Monoclinic PbCdBr4 from first principles

PbCdBr4 was derived from PbCdI4 (P2/m; itself made from PbI2 by substitution) by replacing I by Br.

How was it computed?
VASP relaxed the cell in rev-vdW-DF2, with PBE PAW potentials (Br, Cd, Pb_d), a 450 eV cutoff, Gaussian smearing of 0.02 eV. That geometry also served for the hybrid PBE0 (PySCF) and GLLB-SC (GPAW).

Computing times, on virtual CPUs of a shared server
Method | k-points | One run
rev-vdW-DF2 (VASP) | 4×6×3 | not given
GLLB-SC (GPAW) | 4×6×3 | 56 s on 2 CPUs
PBE0 (PySCF) | 2×3×2 | not given
One run is the wall time to compute the 6-atom cell from scratch, at fixed geometry with those k-points, plus any analysis of its bands, orbitals and charges, which differs between methods.

Spin-orbit coupling is left out of the properties listed below, though the crystal holds Pb. The formation energy's elemental references include the Br2 molecule. In rev-vdW-DF2, the conduction edge lies off the points of symmetry and was only roughly located, which at times puts the electron mass 10% or more off.

What does the calculation predict?
Band gap (eV): rev-vdW-DF2 gives 2.57, PBE0 gives 4.20, GLLB-SC gives 4.22
Formation energy (eV/atom): rev-vdW-DF2 gives −1.101
Volume per atom (Å³): rev-vdW-DF2 gives 32.12
Bulk modulus (GPa): rev-vdW-DF2 gives 17
Harmonic-mean electron mass (m_e): rev-vdW-DF2 gives 0.682, GLLB-SC gives 0.919
Harmonic-mean hole mass (m_e): rev-vdW-DF2 gives 1.18, GLLB-SC gives 1.24

In rev-vdW-DF2 the gap is indirect; the valence edge is mainly Br p; the conduction edge is mainly Cd s and Br p.

What is known of its stability?
At 0 K, rev-vdW-DF2 finds no imaginary vibration at the zone centre.

Where are the atoms?
data_PbCdBr4
_symmetry_space_group_name_H-M 'P2/m'
_symmetry_Int_Tables_number 10
_cell_length_a 6.261
_cell_length_b 4.156
_cell_length_c 7.408
_cell_angle_alpha 90
_cell_angle_beta 91.12
_cell_angle_gamma 90
loop_
_atom_site_label
_atom_site_fract_x
_atom_site_fract_y
_atom_site_fract_z
Cd1 0 0.5 0.5
Br1 0.73 0.5 0.1888
Br2 0.25 0 0.3554
Pb1 0 0 0